Relaxed structures: LiCl

Biaxial strain was applied to LiCl in the (110) plane. Positive strain is tensile. The atoms and the rest of the lattice relaxed, so that the only stress is the imposed one.

LiCl (Fm-3m), +1.5% biaxial strain in the (110) plane, relaxed in PBEsol (VASP):
{"group": "Immm", "cell": {"a": 3.55, "b": 3.632, "c": 5.137}, "sites": [["Cl", "2c", 0, 0, 0.5], ["Li", "2a", 0, 0, 0]]}

LiCl (Fm-3m), +1.5% biaxial strain in the (110) plane, relaxed in r2SCAN (our DFT code):
{"group": "Immm", "cell": {"a": 3.588, "b": 3.669, "c": 5.189}, "sites": [["Cl", "2c", 0, 0, 0.5], ["Li", "2a", 0, 0, 0]]}

LiCl (Fm-3m), +1.5% biaxial strain in the (110) plane, relaxed in PBE+D4 (CP2K):
{"group": "Immm", "cell": {"a": 3.583, "b": 3.662, "c": 5.179}, "sites": [["Cl", "2c", 0, 0, 0.5], ["Li", "2a", 0, 0, 0]]}

LiCl (Fm-3m), +3% biaxial strain in the (110) plane, relaxed in PBEsol (VASP):
{"group": "Immm", "cell": {"a": 3.526, "b": 3.686, "c": 5.213}, "sites": [["Cl", "2c", 0, 0, 0.5], ["Li", "2a", 0, 0, 0]]}

LiCl (Fm-3m), +3% biaxial strain in the (110) plane, relaxed in r2SCAN (our DFT code):
{"group": "Immm", "cell": {"a": 3.565, "b": 3.723, "c": 5.265}, "sites": [["Cl", "2c", 0, 0, 0.5], ["Li", "2a", 0, 0, 0]]}

LiCl (Fm-3m), +3% biaxial strain in the (110) plane, relaxed in PBE+D4 (CP2K):
{"group": "Immm", "cell": {"a": 3.561, "b": 3.716, "c": 5.256}, "sites": [["Cl", "2c", 0, 0, 0.5], ["Li", "2a", 0, 0, 0]]}

LiCl (Fm-3m), +4.5% biaxial strain in the (110) plane, relaxed in PBEsol (VASP):
{"group": "Immm", "cell": {"a": 3.504, "b": 3.74, "c": 5.288}, "sites": [["Cl", "2c", 0, 0, 0.5], ["Li", "2a", 0, 0, 0]]}

LiCl (Fm-3m), +4.5% biaxial strain in the (110) plane, relaxed in LDA (ABINIT):
{"group": "Immm", "cell": {"a": 3.435, "b": 3.668, "c": 5.188}, "sites": [["Cl", "2c", 0, 0, 0.5], ["Li", "2a", 0, 0, 0]]}

LiCl (Fm-3m), +4.5% biaxial strain in the (110) plane, relaxed in r2SCAN (our DFT code):
{"group": "Immm", "cell": {"a": 3.546, "b": 3.777, "c": 5.342}, "sites": [["Cl", "2c", 0, 0, 0.5], ["Li", "2a", 0, 0, 0]]}

LiCl (Fm-3m), +4.5% biaxial strain in the (110) plane, relaxed in PBE+D4 (CP2K):
{"group": "Immm", "cell": {"a": 3.542, "b": 3.771, "c": 5.332}, "sites": [["Cl", "2c", 0, 0, 0.5], ["Li", "2a", 0, 0, 0]]}

LiCl (Fm-3m), +4.5% biaxial strain in the (110) plane, other dimensions held, relaxed in PBEsol (VASP):
{"group": "Immm", "cell": {"a": 3.578, "b": 3.74, "c": 5.288}, "sites": [["Cl", "2c", 0, 0, 0.5], ["Li", "2a", 0, 0, 0]]}

LiCl (Fm-3m), +4.5% biaxial strain in the (110) plane, other dimensions held, relaxed in r2SCAN (our DFT code):
{"group": "Immm", "cell": {"a": 3.615, "b": 3.777, "c": 5.342}, "sites": [["Cl", "2c", 0, 0, 0.5], ["Li", "2a", 0, 0, 0]]}

LiCl (Fm-3m), +4.5% biaxial strain in the (110) plane, other dimensions held, relaxed in PBE+D4 (CP2K):
{"group": "Immm", "cell": {"a": 3.608, "b": 3.771, "c": 5.332}, "sites": [["Cl", "2c", 0, 0, 0.5], ["Li", "2a", 0, 0, 0]]}
